Orthorhombic RbKVO3 from first principles

The starting structure is that of CsNaTiO3 (Cmcm), with Ti replaced by V, Na replaced by K, and Cs replaced by Rb.

Method
VASP relaxed the atoms and the lattice in PBE+U, with PBE PAW potentials (O, K_sv, V_pv, Rb_sv), a 520 eV cutoff, Gaussian smearing of 0.05 eV, U = 3.25 eV on V d and 4×4×4 k-points along the computed cell's own vectors. r2SCAN was run once at that geometry, with no U, from the same starting spins. The spins are collinear and spin–orbit coupling is left out, so no moment has an orbital part. An atom's moment is the part within a sphere round it, so the atoms' moments needn't add up to the cell's. In a test, such moments on V to Ni lay typically 0.2 to 0.4 μB from measured ordered moments. In a test, a search of spin orders like the one below ended with antiparallel spins for three in four known antiferromagnets, and with parallel ones for seven in eight ferromagnets.

Computing times, on virtual CPUs of a shared server
Method | k-points | Work | Runs | Total CPU time
PBE+U (VASP) | 4×4×4 | 1 cell of 12 atoms, relaxed | 6 | 2.1 h
r2SCAN (VASP) | 4×4×4 | 1 cell of 12 atoms, fixed geometry | 1 | 17 min
A total includes any relaxation, mostly from another method's geometry, and further runs for band edges, spin states, other properties or references, whose cells and meshes can differ.

A machine-learned potential finds that the relaxed structure, once disturbed, distorts and gains about 37 meV per atom or more. The PBE+U formation energy is against the pure elements, each relaxed by the same method but with no U on V. It includes the fitted corrections of Wang et al. (2021) that the Materials Project uses: −0.687 eV for each O and −1.700 eV for each V. In a test on known compounds, such values lay typically 0.05 eV per atom from measured enthalpies, and over 0.18 in one case of ten. It doesn't show whether the crystal is stable against other compounds.

Results
Property | Method and value
Net spin moment of the 12-atom cell | PBE+U gives 2.00 μB, r2SCAN gives 2.00 μB
Formation energy | PBE+U gives −2.228 eV/atom
Volume | PBE+U gives 18.16 Å³ per atom

In PBE+U the state given has parallel spins, and a gap at the computed k-points. Its spins started with sizes of 3 μB on V. The crystal was first relaxed from a start with parallel spins, and two other patterns of signs were then tried at that geometry. The first state is the one given. The nearest other had antiparallel spins that cancel, and lay within 1 meV per atom of V of it, above or below. So small a difference leaves the true order open. The relaxation kept the symmetry of the atoms and their starting spins. Any distortions of under 0.02 Å were then averaged out.

Structure
The crystal is orthorhombic, Cmcm (No. 63), with a = 6.403 Å, b = 12.103 Å, c = 5.624 Å. These and the sites are of the conventional cell, and the computed one has 12 atoms.

Element | Site | Position | Spin moment in PBE+U (μB) | Spin moment in r2SCAN (μB)
O | 4c | 0, 0.1974, 1/4 | −0.06 | −0.06
O | 8e | 0.1920, 0, 0 | −0.02 | −0.02
K | 4c | 0, 0.4191, 1/4 | 0.00 | 0.00
V | 4c | 0, 0.0520, 1/4 | 1.07 | 1.05
Rb | 4c | 0, 0.2401, 3/4 | 0.00 | 0.00